Relaxed structures: LiAlTi2O6

Hydrostatic pressure was applied to LiAlTi2O6. The atoms and the lattice relaxed at each pressure.

LiAlTi2O6 (Pmm2), unstable to distortion according to a learned potential, relaxed in PBE (Quantum ESPRESSO):
{"group": "Pmm2", "cell": {"a": 3.217, "b": 8.346, "c": 4.991}, "sites": [["Al", "1a", 0, 0, 0.6759], ["Li", "1b", 0, 0.5, 0.9009], ["O", "1c", 0.5, 0, 0.8041], ["O", "1d", 0.5, 0.5, 0.5214], ["O", "2g", 0, 0.1799, 0.4521], ["O", "2h", 0.5, 0.3389, 0.0387], ["Ti", "2h", 0.5, 0.295, 0.3678]]}

LiAlTi2O6 (Pmm2), at 3 GPa, relaxed in PBE (Quantum ESPRESSO):
{"group": "Pmm2", "cell": {"a": 3.174, "b": 8.343, "c": 4.52}, "sites": [["Al", "1a", 0, 0, 0.7209], ["Li", "1b", 0, 0.5, 0.8693], ["O", "1c", 0.5, 0, 0.8741], ["O", "1d", 0.5, 0.5, 0.5052], ["O", "2g", 0, 0.1747, 0.4627], ["O", "2h", 0.5, 0.3329, 0.9988], ["Ti", "2h", 0.5, 0.29, 0.3635]]}

LiAlTi2O6 (Pmm2), at 6 GPa, relaxed in PBE (Quantum ESPRESSO):
{"group": "Pmm2", "cell": {"a": 3.186, "b": 8.654, "c": 3.922}, "sites": [["Al", "1a", 0, 0, 0.7482], ["Li", "1b", 0, 0.5, 0.8773], ["O", "1c", 0.5, 0, 0.9201], ["O", "1d", 0.5, 0.5, 0.4702], ["O", "2g", 0, 0.1712, 0.4602], ["O", "2h", 0.5, 0.3187, 0.9524], ["Ti", "2h", 0.5, 0.2865, 0.3893]]}

LiAlTi2O6 (Pmm2), at 9 GPa, relaxed in PBE (Quantum ESPRESSO):
{"group": "Pmm2", "cell": {"a": 3.166, "b": 8.599, "c": 3.856}, "sites": [["Al", "1a", 0, 0, 0.7613], ["Li", "1b", 0, 0.5, 0.8772], ["O", "1c", 0.5, 0, 0.9398], ["O", "1d", 0.5, 0.5, 0.4593], ["O", "2g", 0, 0.1685, 0.4604], ["O", "2h", 0.5, 0.3174, 0.942], ["Ti", "2h", 0.5, 0.2847, 0.3887]]}
